Relaxed structures: Hf2Zr3N5

Films of Hf2Zr3N5 were cut with (001) or (110) faces. Each has the bulk's composition, and bare surfaces. Indices refer to the conventional cell of the ordered crystal (I4/mmm). On the cubic axes of the simpler crystal in which Zr and Hf aren't told apart, (001) is of the type {100} and (110) is of the type {100}. The in-plane lattice was held at the bulk's, and all atoms relaxed.

Hf2Zr3N5 (I4/mmm), relaxed in r2SCAN:
{"group": "I4/mmm", "cell": {"a": 3.226, "c": 22.812}, "sites": [["Hf", "4e", 0, 0, 0.3007], ["N", "2a", 0, 0, 0], ["N", "4e", 0, 0, 0.2018], ["N", "4e", 0, 0, 0.399], ["Zr", "2b", 0, 0, 0.5], ["Zr", "4e", 0, 0, 0.1001]]}

The (001) surface of Hf2Zr3N5 (I4/mmm), 11.3 Å film, relaxed in r2SCAN:
10
Lattice="3.2256 0 0 0 3.2256 0 0 0 22.1226" pbc="T T F"
N 1.613 1.613 6.419
Hf 0 0 6.618
N 0 0 8.75
Zr 1.613 1.613 8.783
Zr 0 0 11.061
N 1.613 1.613 11.061
Zr 1.613 1.613 13.339
N 0 0 13.372
Hf 0 0 15.504
N 1.613 1.613 15.704

The (001) surface of Hf2Zr3N5 (I4/mmm), 11.3 Å film, relaxed in PBEsol:
10
Lattice="3.205 0 0 0 3.205 0 0 0 22.1226" pbc="T T F"
N 1.602 1.602 6.453
Hf 0 0 6.648
N 0 0 8.77
Zr 1.602 1.602 8.804
Zr 0 0 11.061
N 1.602 1.602 11.061
Zr 1.602 1.602 13.319
N 0 0 13.353
Hf 0 0 15.474
N 1.602 1.602 15.67

The (110) surface of Hf2Zr3N5 (I4/mmm), 9.1 Å film, relaxed in r2SCAN:
40
Lattice="4.5617 0 0 -2.2809 11.4068 0 0 0 19.7988" pbc="T T F"
N 2.281 0 6.388
N 0 2.327 6.411
N 2.281 9.08 6.411
N 2.281 4.606 6.501
N 0 6.801 6.501
Zr 0 0 6.565
Zr 2.281 2.261 6.573
Hf 0 4.552 6.629
Hf 2.281 6.855 6.629
Zr 0 9.146 6.573
N 0 0 8.735
N 2.281 2.29 8.715
N 0 4.609 8.708
N 2.281 6.798 8.708
N 0 9.116 8.715
Zr 2.281 0 8.761
Zr 0 2.272 8.791
Hf 2.281 4.526 8.825
Hf 0 6.881 8.825
Zr 2.281 9.135 8.791
Zr 0 0 11.038
Zr 2.281 2.272 11.008
Hf 0 4.526 10.974
Hf 2.281 6.881 10.974
Zr 0 9.135 11.008
N 2.281 0 11.064
N 0 2.29 11.084
N 2.281 4.609 11.09
N 0 6.798 11.09
N 2.281 9.116 11.084
Zr 2.281 0 13.234
Zr 0 2.261 13.226
Hf 2.281 4.552 13.17
Hf 0 6.855 13.17
Zr 2.281 9.146 13.226
N 0 4.606 13.298
N 2.281 6.801 13.298
N 0 0 13.411
N 2.281 2.327 13.388
N 0 9.08 13.388

The (110) surface of Hf2Zr3N5 (I4/mmm), 9.1 Å film, relaxed in PBEsol:
40
Lattice="4.5325 0 0 -2.2663 11.3281 0 0 0 19.7988" pbc="T T F"
N 2.266 0 6.422
N 0 2.301 6.435
N 2.266 9.027 6.435
N 2.266 4.565 6.508
N 0 6.763 6.508
Zr 0 0 6.59
Zr 2.266 2.252 6.599
Hf 0 4.522 6.646
Hf 2.266 6.806 6.646
Zr 0 9.076 6.599
N 0 0 8.744
N 2.266 2.276 8.734
N 0 4.563 8.73
N 2.266 6.765 8.73
N 0 9.052 8.734
Zr 2.266 0 8.774
Zr 0 2.255 8.792
Hf 2.266 4.506 8.822
Hf 0 6.822 8.822
Zr 2.266 9.073 8.792
Zr 0 0 11.025
Zr 2.266 2.255 11.007
Hf 0 4.506 10.977
Hf 2.266 6.822 10.977
Zr 0 9.073 11.007
N 2.266 0 11.055
N 0 2.276 11.065
N 2.266 4.563 11.069
N 0 6.765 11.069
N 2.266 9.052 11.065
Zr 2.266 0 13.209
Zr 0 2.252 13.2
Hf 2.266 4.522 13.153
Hf 0 6.806 13.153
Zr 2.266 9.076 13.2
N 0 4.565 13.291
N 2.266 6.763 13.291
N 0 0 13.377
N 2.266 2.301 13.364
N 0 9.027 13.364
